Trigonal Li4Au2GePb from first principles

This crystal was modelled from Li4Au2GaPb (R3m; itself made from Li2AuGa by substitution) by replacing Ga by Ge.

Method
Structure relaxed by PBE in the program VASP. Relaxed separately: the machine-learned potential PET-OMAD-S.

Computing times, on virtual CPUs of a shared server
Method | k-points | One run
PBE (VASP) | 9×9×9 | 3.8 min on 2 CPUs
r2SCAN (VASP) | 9×9×9 | 5.1 min on 1 CPU
PET-OMAD-S | n/a | under 1 s on 1 CPU
One run is the wall time to compute the 8-atom cell from scratch, at fixed geometry with those k-points, plus any analysis of its bands, orbitals and charges, which differs between methods.

The density of states is a broadened average over interpolated bands, and can be 20% or more from the value at the Fermi level itself.

Structure
data_Li4Au2GePb
_symmetry_space_group_name_H-M 'R3m'
_symmetry_Int_Tables_number 160
_cell_length_a 4.556
_cell_length_b 4.556
_cell_length_c 22.792
_cell_angle_alpha 90
_cell_angle_beta 90
_cell_angle_gamma 120
loop_
_atom_site_label
_atom_site_fract_x
_atom_site_fract_y
_atom_site_fract_z
Li1 0 0 0.3711
Li2 0 0 0.7494
Li3 0 0 0.8832
Li4 0 0 0.2528
Ge1 0 0 0.9985
Au1 0 0 0.1131
Au2 0 0 0.6312
Pb1 0 0 0.5007

Properties
Property | Method and value
Formation energy (eV/atom) | PBE gives −0.445, PET-OMAD-S gives −0.450
Volume per atom (Å³) | PBE gives 17.07, PET-OMAD-S gives 16.24
Bulk modulus (GPa) | PET-OMAD-S gives 60
Density of states at E_F (states/eV per atom) | PBE gives 0.26

It has no band gap in PBE.

Stability
At 0 K, PET-OMAD-S finds a vibration that is very soft or unstable.